Relaxed structures: In3GaV4O16

In In3GaV4O16, every V atom was replaced by P or Ta. Each began in the structure of In3GaV4O16, and the atoms and the lattice relaxed within its symmetry.

In3GaP4O16 (C2), relaxed in PBEsol (VASP):
{"group": "C2", "cell": {"a": 9.077, "b": 10.77, "c": 6.25, "beta": 131.76}, "sites": [["Ga", "2a", 0, 0.5259, 0], ["In", "2a", 0, 0.0347, 0], ["In", "4c", 0.2397, 0.7167, 0.4826], ["O", "4c", 0.0023, 0.3247, 0.7009], ["O", "4c", 0.0059, 0.8348, 0.703], ["O", "4c", 0.0458, 0.5476, 0.352], ["O", "4c", 0.0529, 0.0559, 0.3722], ["O", "4c", 0.1876, 0.6953, 0.1121], ["O", "4c", 0.2002, 0.1991, 0.1376], ["O", "4c", 0.2406, 0.4264, 0.1911], ["O", "4c", 0.248, 0.4188, 0.7913], ["P", "2b", 0, 0.446, 0.5], ["P", "2b", 0, 0.9537, 0.5], ["P", "4c", 0.2472, 0.3007, 0.9995]]}

In3GaP4O16 (C2), relaxed in r2SCAN (VASP):
{"group": "C2", "cell": {"a": 9.073, "b": 10.757, "c": 6.254, "beta": 131.91}, "sites": [["Ga", "2a", 0, 0.5254, 0], ["In", "2a", 0, 0.0345, 0], ["In", "4c", 0.2396, 0.7168, 0.4824], ["O", "4c", 0.0031, 0.3241, 0.7011], ["O", "4c", 0.0067, 0.8346, 0.703], ["O", "4c", 0.0456, 0.547, 0.3522], ["O", "4c", 0.0526, 0.0551, 0.3723], ["O", "4c", 0.1879, 0.6962, 0.112], ["O", "4c", 0.2003, 0.1997, 0.1375], ["O", "4c", 0.2404, 0.4268, 0.1908], ["O", "4c", 0.247, 0.4194, 0.7905], ["P", "2b", 0, 0.4466, 0.5], ["P", "2b", 0, 0.9542, 0.5], ["P", "4c", 0.2468, 0.2999, 0.9992]]}

In3GaTa4O16 (C2), relaxed in PBEsol (VASP):
{"group": "C2", "cell": {"a": 9.537, "b": 11.526, "c": 6.944, "beta": 132.45}, "sites": [["Ga", "2b", 0, 0.2879, 0.5], ["In", "2b", 0, 0.7887, 0.5], ["In", "4c", 0.2428, 0.4611, 0.9841], ["O", "4c", 0.0133, 0.5769, 0.8142], ["O", "4c", 0.0171, 0.0714, 0.8213], ["O", "4c", 0.0473, 0.3093, 0.8256], ["O", "4c", 0.0535, 0.8178, 0.8481], ["O", "4c", 0.1862, 0.4301, 0.6339], ["O", "4c", 0.2015, 0.9353, 0.6629], ["O", "4c", 0.2247, 0.1836, 0.6748], ["O", "4c", 0.2338, 0.6744, 0.6889], ["Ta", "2a", 0, 0.2124, 0], ["Ta", "2a", 0, 0.7123, 0], ["Ta", "4c", 0.2463, 0.0394, 0.4983]]}

In3GaTa4O16 (C2), relaxed in r2SCAN (VASP):
{"group": "C2", "cell": {"a": 9.551, "b": 11.531, "c": 6.954, "beta": 132.43}, "sites": [["Ga", "2a", 0, 0.5379, 0], ["In", "2a", 0, 0.0383, 0], ["In", "4c", 0.2429, 0.7114, 0.4845], ["O", "4c", 0.0127, 0.8266, 0.3137], ["O", "4c", 0.0167, 0.321, 0.3205], ["O", "4c", 0.0474, 0.5596, 0.3259], ["O", "4c", 0.0534, 0.0678, 0.3479], ["O", "4c", 0.1864, 0.6801, 0.1345], ["O", "4c", 0.2014, 0.1852, 0.1626], ["O", "4c", 0.2245, 0.434, 0.1751], ["O", "4c", 0.2341, 0.9246, 0.1896], ["Ta", "2b", 0, 0.4628, 0.5], ["Ta", "2b", 0, 0.963, 0.5], ["Ta", "4c", 0.2463, 0.2886, 0.9982]]}

In3GaTa4O16 (C2), held on the lattice of In3GaV4O16, relaxed in HSE06 (VASP):
{"group": "C2", "cell": {"a": 9.304, "b": 11.242, "c": 6.641, "beta": 132.69}, "sites": [["Ga", "2b", 0, 0.2841, 0.5], ["In", "2b", 0, 0.7825, 0.5], ["In", "4c", 0.2411, 0.467, 0.9802], ["O", "4c", 0.0139, 0.5822, 0.808], ["O", "4c", 0.0196, 0.0756, 0.8162], ["O", "4c", 0.0463, 0.8269, 0.841], ["O", "4c", 0.048, 0.3139, 0.8234], ["O", "4c", 0.1882, 0.424, 0.6341], ["O", "4c", 0.2107, 0.9262, 0.6741], ["O", "4c", 0.2221, 0.1795, 0.6793], ["O", "4c", 0.2329, 0.669, 0.695], ["Ta", "2a", 0, 0.2172, 0], ["Ta", "2a", 0, 0.7177, 0], ["Ta", "4c", 0.2446, 0.0349, 0.4993]]}

In3GaTa4O16 (C2), held on the lattice of In3GaV4O16, relaxed in PBEsol (VASP):
{"group": "C2", "cell": {"a": 9.308, "b": 11.221, "c": 6.656, "beta": 132.65}, "sites": [["Ga", "2b", 0, 0.2837, 0.5], ["In", "2b", 0, 0.7819, 0.5], ["In", "4c", 0.2408, 0.4677, 0.9789], ["O", "4c", 0.0138, 0.5834, 0.806], ["O", "4c", 0.02, 0.0768, 0.8152], ["O", "4c", 0.044, 0.8289, 0.8387], ["O", "4c", 0.0481, 0.3146, 0.8222], ["O", "4c", 0.1883, 0.4226, 0.6336], ["O", "4c", 0.2139, 0.9242, 0.6782], ["O", "4c", 0.2219, 0.1786, 0.6807], ["O", "4c", 0.2329, 0.6678, 0.6964], ["Ta", "2a", 0, 0.2181, 0], ["Ta", "2a", 0, 0.718, 0], ["Ta", "4c", 0.244, 0.0346, 0.4994]]}

In3GaTa4O16 (C2), held on the lattice of In3GaV4O16, relaxed in r2SCAN (VASP):
{"group": "C2", "cell": {"a": 9.319, "b": 11.228, "c": 6.664, "beta": 132.56}, "sites": [["Ga", "2a", 0, 0.5345, 0], ["In", "2a", 0, 0.0319, 0], ["In", "4c", 0.2411, 0.7175, 0.4799], ["O", "4c", 0.0135, 0.8324, 0.3066], ["O", "4c", 0.0195, 0.3259, 0.3149], ["O", "4c", 0.0454, 0.0778, 0.3398], ["O", "4c", 0.0476, 0.5647, 0.3228], ["O", "4c", 0.1883, 0.6731, 0.1344], ["O", "4c", 0.2117, 0.1751, 0.1755], ["O", "4c", 0.2217, 0.4295, 0.1801], ["O", "4c", 0.2331, 0.9184, 0.1968], ["Ta", "2b", 0, 0.4678, 0.5], ["Ta", "2b", 0, 0.968, 0.5], ["Ta", "4c", 0.2443, 0.2845, 0.9992]]}
